Computed properties of K2WTlF6 (Fm-3m)

K2WTlF6 was modelled from Rb2MoTlF6 (Fm-3m) by replacing Mo by W, then replacing Rb by K.

GPAW relaxed the cell in PBEsol, with GPAW's PBE PAW data sets, plane waves to 600 eV, Gaussian smearing of 0.1 eV. A copy was also relaxed with the machine-learned potential PET-MAD-S 1.6.

Computing times, on virtual CPUs of a shared server
Method | k-points | One run
PBEsol (GPAW) | 6×6×6 | 4.9 min on 2 CPUs
PET-MAD-S 1.6 | n/a | under 1 s on 1 CPU
One run is the wall time to compute the 10-atom cell from scratch, at fixed geometry with those k-points, plus any analysis of its bands, orbitals and charges, which differs between methods.

A machine-learned potential finds that this structure, once disturbed, distorts and gains at least 74 meV per atom. The density of states is a broadened average over interpolated bands, and can be 20% or more from the value at the Fermi level itself.

Cubic, Fm-3m (No. 225), with a = 9.255 Å
F 24e (0, 0, 0.218)
K 8c (1/4, 1/4, 1/4)
W 4a (0, 0, 0)
Tl 4b (0, 0, 1/2)

At 0 K, PET-MAD-S 1.6 finds it unstable, with imaginary vibration at the zone centre (down to 120i cm⁻¹).

Method | Formation energy (eV/atom) | Volume per atom (Å³) | Density of states at E_F (states/eV per atom)
PBEsol | −2.042 | 19.82 | 1.54
PET-MAD-S 1.6 | −2.289 | 19.80 | n/a

It has no band gap in PBEsol, and the states at the Fermi level are mainly W d.